Cubic Mg8Pb3Si from first principles

Mg8Pb3Si was derived from Mg2Pb (Fm-3m) by replacing 25% of the Pb by Si in an ordered pattern.

PBEsol: plane-wave DFT (VASP), gave the structure

Computing times, on virtual CPUs of a shared Intel Xeon server
Method | k-points | One run
PBEsol (VASP) | 4×4×4 | 91 s on 1 CPU
One run is the wall time to compute the 12-atom cell from scratch, at fixed geometry with those k-points, plus any analysis of its bands, orbitals and charges, which differs between methods.

The thermal expansion is from quasi-harmonic theory to first order, for the perfect crystal. Against 85 measured crystals, PBEsol's mean coefficient was typically 8% off in insulators and 12% in metals, mostly too low, and one time in ten a quarter off or more. The phonons were computed in supercells, with k-meshes of their own. The heat capacity is that of harmonic phonons and any free electrons at the static lattice, with the work of expansion. Against 97 measured crystals, PBEsol's heat capacity was typically 1.5% off, and one time in ten 5% or more.

The crystal is cubic (Pm-3m). Its primitive cell in fractional coordinates:
a, b, c = 6.697, 6.697, 6.697 Å; α, β, γ = 90°, 90°, 90°
Mg 0.2429 0.2429 0.2429
Mg 0.2429 0.7571 0.7571
Mg 0.7571 0.2429 0.7571
Mg 0.7571 0.7571 0.2429
Mg 0.7571 0.7571 0.7571
Mg 0.7571 0.2429 0.2429
Mg 0.2429 0.7571 0.2429
Mg 0.2429 0.2429 0.7571
Si 0 0 0
Pb 0 0.5 0.5
Pb 0.5 0 0.5
Pb 0.5 0.5 0

At 0 K, PBEsol finds no imaginary vibration at the zone centre. Its PBEsol energy of mixing from Mg2Pb and Mg2Si in the Fm-3m structure is +16 meV/atom.

Method | Formation energy (eV/atom) | Volume per atom (Å³) | Mean linear thermal expansion coefficient at 300 K (10⁻⁶/K) | Heat capacity at constant pressure at 300 K (J/(K·mol of atoms))
PBEsol | −0.090 | 25.03 | 17.5 | 24.0

It has no band gap in PBEsol.